Relaxed structures: Fe5Co4Ni

In Fe5Co4Ni, every Ni atom was replaced by Mn, Pd or Pt. Each began in the structure of Fe5Co4Ni, and the atoms and the lattice relaxed within its symmetry.

Fe5Co4Ni (P4/mmm), spin-polarized, relaxed in PBE (VASP):
{"group": "P4/mmm", "cell": {"a": 2.855, "c": 14.123}, "sites": [["Co", "2h", 0.5, 0.5, 0.1002], ["Co", "2h", 0.5, 0.5, 0.3011], ["Fe", "1a", 0, 0, 0], ["Fe", "2g", 0, 0, 0.2005], ["Fe", "2g", 0, 0, 0.3993], ["Ni", "1d", 0.5, 0.5, 0.5]]}

Fe5Co4Mn (P4/mmm), spin-polarized, relaxed in PBE (VASP):
{"group": "P4/mmm", "cell": {"a": 2.837, "c": 14.223}, "sites": [["Co", "2h", 0.5, 0.5, 0.1002], ["Co", "2h", 0.5, 0.5, 0.3], ["Fe", "1a", 0, 0, 0], ["Fe", "2g", 0, 0, 0.2007], ["Fe", "2g", 0, 0, 0.401], ["Mn", "1d", 0.5, 0.5, 0.5]]}

Fe5Co4Pd (P4/mmm), spin-polarized, relaxed in PBE (VASP):
{"group": "P4/mmm", "cell": {"a": 2.798, "c": 15.297}, "sites": [["Co", "2h", 0.5, 0.5, 0.0946], ["Co", "2h", 0.5, 0.5, 0.2829], ["Fe", "1a", 0, 0, 0], ["Fe", "2g", 0, 0, 0.1896], ["Fe", "2g", 0, 0, 0.3808], ["Pd", "1d", 0.5, 0.5, 0.5]]}

Fe5Co4Pt (P4/mmm), spin-polarized, relaxed in PBE (VASP):
{"group": "P4/mmm", "cell": {"a": 2.797, "c": 15.329}, "sites": [["Co", "2h", 0.5, 0.5, 0.0944], ["Co", "2h", 0.5, 0.5, 0.282], ["Fe", "1a", 0, 0, 0], ["Fe", "2g", 0, 0, 0.1895], ["Fe", "2g", 0, 0, 0.3809], ["Pt", "1d", 0.5, 0.5, 0.5]]}
